Relaxed structures: WMo3N4

In WMo3N4 at 5 GPa, every W atom was replaced by Cr, Nb or Ru. Each began in the structure of WMo3N4, and the atoms and the lattice relaxed at 5 GPa within its symmetry.

WMo3N4 (P63mc), at 5 GPa, relaxed in PBEsol:
{"group": "P6_3mc", "cell": {"a": 5.644, "c": 5.638}, "sites": [["Mo", "6c", 0.0167, 0.5083, 0.992], ["N", "2b", "1/3", "2/3", 0.7242], ["N", "6c", 0.1647, 0.3295, 0.2465], ["W", "2a", 0, 0, 0.4874]]}

CrMo3N4 (P63mc), at 5 GPa, relaxed in PBEsol:
{"group": "P6_3mc", "cell": {"a": 5.577, "c": 5.502}, "sites": [["Cr", "2a", 0, 0, 0.4759], ["Mo", "6c", 0.0185, 0.5092, 0.9943], ["N", "2b", "1/3", "2/3", 0.7248], ["N", "6c", 0.1608, 0.3215, 0.2478]]}

NbMo3N4 (P63mc), at 5 GPa, relaxed in PBEsol:
{"group": "P6_3mc", "cell": {"a": 5.674, "c": 5.652}, "sites": [["Mo", "6c", 0.0015, 0.5008, 0.9911], ["N", "2b", "1/3", "2/3", 0.7391], ["N", "6c", 0.1681, 0.3363, 0.2413], ["Nb", "2a", 0, 0, 0.4908]]}

RuMo3N4 (P63mc), at 5 GPa, relaxed in PBEsol:
{"group": "P6_3mc", "cell": {"a": 5.612, "c": 5.657}, "sites": [["Mo", "6c", 0.0233, 0.5117, 0.9964], ["N", "2b", "1/3", "2/3", 0.7201], ["N", "6c", 0.1718, 0.3435, 0.2511], ["Ru", "2a", 0, 0, 0.4644]]}
